Sn2GeSSe5 (Cm)

The starting structure is that of SnSe2 (P-3m1), with 1/3 of the Sn replaced by Ge and 1/6 of the Se replaced by S in one ordered arrangement.

Our DFT code relaxed the cell in r2SCAN+D3(BJ), with our DFT code's soft PAW datasets, plane waves to 500 eV, Gaussian smearing of 0.02 eV. That geometry also served for the hybrid HSE06@PBE (GPAW). A copy was also relaxed with PBE+D3(BJ) (our DFT code).

Computing times, on virtual CPUs of a shared Intel Xeon (Granite Rapids) server
Method | k-points | One run
r2SCAN+D3(BJ) (our DFT code) | 6×4×6 | 73 s on 6 CPUs
r2SCAN+D3(BJ) (GPAW) | 6×4×6 | not given
PBE+D3(BJ) (our DFT code) | 6×4×6 | 2.5 min on 2 CPUs
r2SCAN (our DFT code) | 6×4×6 | 3.1 min on 1 CPU
HSE06@PBE (GPAW) | 4×2×4 | not given
One run is the wall time to compute the 9-atom cell from scratch, at fixed geometry with those k-points, plus any analysis of its bands, orbitals and charges, which differs between methods.

The HSE06@PBE k-mesh misses a band edge, which was reached by a step of 0.17 eV along the r2SCAN+D3(BJ) bands. The formation energy's elemental references include the S8 molecule. In r2SCAN+D3(BJ), the conduction edge lies off the points of symmetry and was only roughly located, which at times puts the electron mass 10% or more off.

The crystal is monoclinic, Cm (No. 8), with a = 19.329 Å, b = 3.726 Å, c = 6.174 Å, β = 90.2°. Its sites are S 2a (0.4379, 0, 0.230); Ge 2a (0.3350, 0, 0.001); Se 2a (0.1104, 0, 0.263), 2a (0.5545, 0, 0.747), 2a (0.7845, 0, 0.245), 2a (0.2276, 0, 0.752), 2a (0.8846, 0, 0.756); Sn 2a (0.9971, 0, 0.005), 2a (0.6683, 0, 0.003).

Property | r2SCAN+D3(BJ) | HSE06@PBE | PBE+D3(BJ)
Band gap (eV) | 0.63 | 0.96 | 0.14
Formation energy (eV/atom) | −0.362 | n/a | −0.312
Volume per atom (Å³) | 24.70 | n/a | 23.99
Harmonic-mean electron mass (m_e) | 0.363 | n/a | n/a

In r2SCAN+D3(BJ) the gap is indirect; the valence edge is mainly Se p.

At 0 K, the machine-learned potential PET-OMat-S+D3(BJ) finds no imaginary vibration in a supercell of 72 atoms.